Relaxed structures: Ti2Pd2InGa

In Ti2Pd2InGa, one Ti atom in 12 was replaced by Mg, Mn or Zr. All runs used one cell of 36 atoms, in which the atoms and the lattice relaxed.

Ti2Pd2InGa (P-6m2), relaxed in PBEsol:
{"group": "P-6m2", "cell": {"a": 4.508, "c": 5.405}, "sites": [["Ga", "1e", "2/3", "1/3", 0], ["In", "1d", "1/3", "2/3", 0.5], ["Pd", "1c", "1/3", "2/3", 0], ["Pd", "1f", "2/3", "1/3", 0.5], ["Ti", "2g", 0, 0, 0.2435]]}

Mg substituting for Ti in Ti2Pd2InGa (P-6m2), 1 in 12, relaxed in r2SCAN:
{"group": "P31m", "cell": {"a": 7.853, "c": 10.995}, "sites": [["Ga", "3c", 0, 0.6633, 0.5011], ["Ga", "3c", 0, 0.6669, 0.0044], ["In", "3c", 0, 0.3271, 0.7473], ["In", "3c", 0, 0.3403, 0.2478], ["Mg", "1a", 0, 0, 0.8792], ["Pd", "3c", 0, 0.3322, 0.498], ["Pd", "3c", 0, 0.3335, 0.9985], ["Pd", "3c", 0, 0.6613, 0.7501], ["Pd", "3c", 0, 0.6719, 0.2538], ["Ti", "1a", 0, 0, 0.1432], ["Ti", "1a", 0, 0, 0.3762], ["Ti", "1a", 0, 0, 0.6005], ["Ti", "2b", "1/3", "2/3", 0.1128], ["Ti", "2b", "1/3", "2/3", 0.3808], ["Ti", "2b", "1/3", "2/3", 0.6295], ["Ti", "2b", "1/3", "2/3", 0.8759]]}

Mg substituting for Ti in Ti2Pd2InGa (P-6m2), 1 in 12, relaxed in PBEsol:
{"group": "P31m", "cell": {"a": 7.809, "c": 10.883}, "sites": [["Ga", "3c", 0, 0.6633, 0.4986], ["Ga", "3c", 0, 0.6667, 0.9955], ["In", "3c", 0, 0.3276, 0.2531], ["In", "3c", 0, 0.3403, 0.7526], ["Mg", "1a", 0, 0, 0.121], ["Pd", "3c", 0, 0.3325, 0.5023], ["Pd", "3c", 0, 0.3337, 0.002], ["Pd", "3c", 0, 0.6617, 0.2491], ["Pd", "3c", 0, 0.6719, 0.7457], ["Ti", "1a", 0, 0, 0.3999], ["Ti", "1a", 0, 0, 0.6238], ["Ti", "1a", 0, 0, 0.8562], ["Ti", "2b", "1/3", "2/3", 0.1242], ["Ti", "2b", "1/3", "2/3", 0.37], ["Ti", "2b", "1/3", "2/3", 0.6193], ["Ti", "2b", "1/3", "2/3", 0.8875]]}

Mn substituting for Ti in Ti2Pd2InGa (P-6m2), 1 in 12, spin-polarized, relaxed in r2SCAN:
{"group": "P31m", "cell": {"a": 7.798, "c": 11.179}, "sites": [["Ga", "3c", 0, 0.3319, 0.0006], ["Ga", "3c", 0, 0.3344, 0.5004], ["In", "3c", 0, 0.663, 0.2489], ["In", "3c", 0, 0.6707, 0.7499], ["Mn", "1a", 0, 0, 0.8819], ["Pd", "3c", 0, 0.3301, 0.2517], ["Pd", "3c", 0, 0.3363, 0.7509], ["Pd", "3c", 0, 0.6658, 0.9992], ["Pd", "3c", 0, 0.6668, 0.4996], ["Ti", "1a", 0, 0, 0.1253], ["Ti", "1a", 0, 0, 0.3779], ["Ti", "1a", 0, 0, 0.6096], ["Ti", "2b", "1/3", "2/3", 0.1146], ["Ti", "2b", "1/3", "2/3", 0.3813], ["Ti", "2b", "1/3", "2/3", 0.6218], ["Ti", "2b", "1/3", "2/3", 0.8831]]}

Mn substituting for Ti in Ti2Pd2InGa (P-6m2), 1 in 12, spin-polarized, relaxed in PBEsol:
{"group": "P31m", "cell": {"a": 7.8, "c": 10.808}, "sites": [["Ga", "3c", 0, 0.6641, 0.4996], ["Ga", "3c", 0, 0.6693, 0.0011], ["In", "3c", 0, 0.3249, 0.2488], ["In", "3c", 0, 0.3372, 0.7504], ["Mn", "1a", 0, 0, 0.1186], ["Pd", "3c", 0, 0.3313, 0.4996], ["Pd", "3c", 0, 0.3346, 0.0004], ["Pd", "3c", 0, 0.6601, 0.2488], ["Pd", "3c", 0, 0.6703, 0.7504], ["Ti", "1a", 0, 0, 0.3888], ["Ti", "1a", 0, 0, 0.623], ["Ti", "1a", 0, 0, 0.8734], ["Ti", "2b", "1/3", "2/3", 0.1226], ["Ti", "2b", "1/3", "2/3", 0.3725], ["Ti", "2b", "1/3", "2/3", 0.6205], ["Ti", "2b", "1/3", "2/3", 0.8835]]}

Zr substituting for Ti in Ti2Pd2InGa (P-6m2), 1 in 12, relaxed in r2SCAN:
{"group": "P31m", "cell": {"a": 7.872, "c": 10.979}, "sites": [["Ga", "3c", 0, 0.6639, 0.0031], ["Ga", "3c", 0, 0.6659, 0.4999], ["In", "3c", 0, 0.3341, 0.7477], ["In", "3c", 0, 0.3376, 0.2497], ["Pd", "3c", 0, 0.3333, 0.4987], ["Pd", "3c", 0, 0.3349, 0.0005], ["Pd", "3c", 0, 0.6656, 0.7476], ["Pd", "3c", 0, 0.6698, 0.2522], ["Ti", "1a", 0, 0, 0.1356], ["Ti", "1a", 0, 0, 0.3746], ["Ti", "1a", 0, 0, 0.6114], ["Ti", "2b", "1/3", "2/3", 0.1194], ["Ti", "2b", "1/3", "2/3", 0.3803], ["Ti", "2b", "1/3", "2/3", 0.6231], ["Ti", "2b", "1/3", "2/3", 0.8761], ["Zr", "1a", 0, 0, 0.8825]]}

Zr substituting for Ti in Ti2Pd2InGa (P-6m2), 1 in 12, relaxed in PBEsol:
{"group": "P31m", "cell": {"a": 7.828, "c": 10.858}, "sites": [["Ga", "3c", 0, 0.6639, 0.9973], ["Ga", "3c", 0, 0.6659, 0.5], ["In", "3c", 0, 0.3349, 0.2521], ["In", "3c", 0, 0.337, 0.7504], ["Pd", "3c", 0, 0.3333, 0.5013], ["Pd", "3c", 0, 0.3347, 0.9996], ["Pd", "3c", 0, 0.6664, 0.2521], ["Pd", "3c", 0, 0.6693, 0.7479], ["Ti", "1a", 0, 0, 0.3875], ["Ti", "1a", 0, 0, 0.6246], ["Ti", "1a", 0, 0, 0.8657], ["Ti", "2b", "1/3", "2/3", 0.1236], ["Ti", "2b", "1/3", "2/3", 0.3773], ["Ti", "2b", "1/3", "2/3", 0.6201], ["Ti", "2b", "1/3", "2/3", 0.8799], ["Zr", "1a", 0, 0, 0.1184]]}
